Relaxed structures: Sr3RuFe2O9

In Sr3RuFe2O9, one Fe atom in 6 was replaced by Mn, Co or Ir. All runs used one cell of 45 atoms, in which the atoms and the lattice relaxed.

Mn substituting for Fe in Sr3RuFe2O9 (P-3m1), 1 in 6, spin-polarized, relaxed in r2SCAN:
{"group": "R3", "cell": {"a": 9.517, "c": 20.225}, "sites": [["Fe", "3a", 0, 0, 0.053], ["Fe", "3a", 0, 0, 0.7195], ["Fe", "9b", 0.0005, 0.3338, 0.9471], ["Mn", "3a", 0, 0, 0.3866], ["O", "9b", 0.0003, 0.8334, 0.7772], ["O", "9b", 0.0008, 0.1674, 0.6665], ["O", "9b", 0.0008, 0.8347, 0.1101], ["O", "9b", 0.0013, 0.4998, 0.8894], ["O", "9b", 0.1626, 0.0001, 0.3354], ["O", "9b", 0.1652, 0.8315, 0.555], ["O", "9b", 0.1654, 0.1641, 0.4448], ["O", "9b", 0.1667, 0.3344, 0.8888], ["O", "9b", 0.1667, 0.0004, 0.9995], ["Ru", "9b", 0.0001, 0.667, 0.1665], ["Sr", "3a", 0, 0, 0.2235], ["Sr", "3a", 0, 0, 0.5556], ["Sr", "3a", 0, 0, 0.889], ["Sr", "9b", 0, 0.6679, 0.3334], ["Sr", "9b", 0.0008, 0.3339, 0.1106]]}

Mn substituting for Fe in Sr3RuFe2O9 (P-3m1), 1 in 6, spin-polarized, relaxed in PBEsol:
{"group": "R3", "cell": {"a": 9.415, "c": 19.993}, "sites": [["Fe", "3a", 0, 0, 0.3863], ["Fe", "3a", 0, 0, 0.7196], ["Fe", "9b", 0, 0.3348, 0.9476], ["Mn", "3a", 0, 0, 0.0534], ["O", "9b", 0.0001, 0.1654, 0.0009], ["O", "9b", 0.0002, 0.4991, 0.556], ["O", "9b", 0.0008, 0.8358, 0.7764], ["O", "9b", 0.0008, 0.1652, 0.3337], ["O", "9b", 0.1643, 0.164, 0.1105], ["O", "9b", 0.1648, 0.1644, 0.4432], ["O", "9b", 0.165, 0.3335, 0.5556], ["O", "9b", 0.1652, 0.3336, 0.2221], ["O", "9b", 0.1653, 0.0007, 0.6668], ["Ru", "9b", 0.0009, 0.6673, 0.5002], ["Sr", "3a", 0, 0, 0.2222], ["Sr", "3a", 0, 0, 0.5557], ["Sr", "3a", 0, 0, 0.8902], ["Sr", "9b", 0.0003, 0.6685, 0.0005], ["Sr", "9b", 0.0009, 0.3341, 0.7774]]}

Co substituting for Fe in Sr3RuFe2O9 (P-3m1), 1 in 6, spin-polarized, relaxed in r2SCAN:
{"group": "R3", "cell": {"a": 9.487, "c": 20.163}, "sites": [["Co", "3a", 0, 0, 0.0538], ["Fe", "3a", 0, 0, 0.3862], ["Fe", "3a", 0, 0, 0.72], ["Fe", "9b", 0.0049, 0.3375, 0.6148], ["O", "9b", 0.0003, 0.8348, 0.4435], ["O", "9b", 0.0005, 0.4992, 0.5557], ["O", "9b", 0.0006, 0.5002, 0.222], ["O", "9b", 0.0007, 0.1664, 0.3332], ["O", "9b", 0.1643, 0.0005, 0.0009], ["O", "9b", 0.1656, 0.1653, 0.1104], ["O", "9b", 0.1656, 0, 0.667], ["O", "9b", 0.1657, 0.1644, 0.777], ["O", "9b", 0.1663, 0.8326, 0.2223], ["Ru", "9b", 0.0006, 0.6692, 0.1662], ["Sr", "3a", 0, 0, 0.2223], ["Sr", "3a", 0, 0, 0.5557], ["Sr", "3a", 0, 0, 0.8901], ["Sr", "9b", 0, 0.6679, 0.0001], ["Sr", "9b", 0.0008, 0.3338, 0.7777]]}

Co substituting for Fe in Sr3RuFe2O9 (P-3m1), 1 in 6, spin-polarized, relaxed in PBEsol:
{"group": "R3", "cell": {"a": 9.401, "c": 19.964}, "sites": [["Co", "3a", 0, 0, 0.0524], ["Fe", "3a", 0, 0, 0.3856], ["Fe", "3a", 0, 0, 0.7195], ["Fe", "9b", 0.0001, 0.3321, 0.9478], ["O", "9b", 0.0002, 0.167, 0.6667], ["O", "9b", 0.0003, 0.4969, 0.8903], ["O", "9b", 0.0008, 0.4995, 0.2226], ["O", "9b", 0.0011, 0.8347, 0.1104], ["O", "9b", 0.1643, 0.4971, 0.6655], ["O", "9b", 0.1648, 0.1642, 0.4441], ["O", "9b", 0.1648, 0.3341, 0.8895], ["O", "9b", 0.1651, 0.1646, 0.7773], ["O", "9b", 0.1667, 0.4998, 0.0003], ["Ru", "9b", 0.0001, 0.6679, 0.1664], ["Sr", "3a", 0, 0, 0.2222], ["Sr", "3a", 0, 0, 0.5557], ["Sr", "3a", 0, 0, 0.8892], ["Sr", "9b", 0.0001, 0.6664, 0.3331], ["Sr", "9b", 0.0005, 0.3335, 0.1111]]}

Ir substituting for Fe in Sr3RuFe2O9 (P-3m1), 1 in 6, spin-polarized, relaxed in r2SCAN:
{"group": "R3", "cell": {"a": 9.566, "c": 20.315}, "sites": [["Fe", "3a", 0, 0, 0.3871], ["Fe", "3a", 0, 0, 0.7192], ["Fe", "9b", 0.0007, 0.335, 0.9463], ["Ir", "3a", 0, 0, 0.055], ["O", "9b", 0.0012, 0.4999, 0.556], ["O", "9b", 0.0015, 0.8338, 0.4439], ["O", "9b", 0.0021, 0.1675, 0.333], ["O", "9b", 0.164, 0.8299, 0.2217], ["O", "9b", 0.1655, 0.1654, 0.7774], ["O", "9b", 0.166, 0.3336, 0.555], ["O", "9b", 0.1663, 0.0011, 0.0009], ["O", "9b", 0.1665, 0.6674, 0.7782], ["O", "9b", 0.167, 0.0018, 0.6664], ["Ru", "9b", 0.002, 0.6679, 0.5006], ["Sr", "3a", 0, 0, 0.2255], ["Sr", "3a", 0, 0, 0.5559], ["Sr", "3a", 0, 0, 0.8876], ["Sr", "9b", 0.0002, 0.3382, 0.1108], ["Sr", "9b", 0.0042, 0.6706, 0.333]]}

Ir substituting for Fe in Sr3RuFe2O9 (P-3m1), 1 in 6, spin-polarized, relaxed in PBEsol:
{"group": "R3", "cell": {"a": 9.466, "c": 20.091}, "sites": [["Fe", "3a", 0, 0, 0.0532], ["Fe", "3a", 0, 0, 0.721], ["Fe", "9b", 0.0012, 0.3371, 0.2803], ["Ir", "3a", 0, 0, 0.3883], ["O", "9b", 0.0001, 0.501, 0.5541], ["O", "9b", 0.0014, 0.8372, 0.7768], ["O", "9b", 0.0025, 0.8373, 0.1096], ["O", "9b", 0.0062, 0.8357, 0.4441], ["O", "9b", 0.1633, 0.0009, 0.6682], ["O", "9b", 0.1641, 0.0021, 0.0005], ["O", "9b", 0.1664, 0.3339, 0.5565], ["O", "9b", 0.1667, 0.3338, 0.2226], ["O", "9b", 0.1702, 0.4955, 0.9992], ["Ru", "9b", 0.0014, 0.6676, 0.8332], ["Sr", "3a", 0, 0, 0.2209], ["Sr", "3a", 0, 0, 0.5602], ["Sr", "3a", 0, 0, 0.8896], ["Sr", "9b", 0.0005, 0.3402, 0.4446], ["Sr", "9b", 0.0051, 0.671, 0.6659]]}
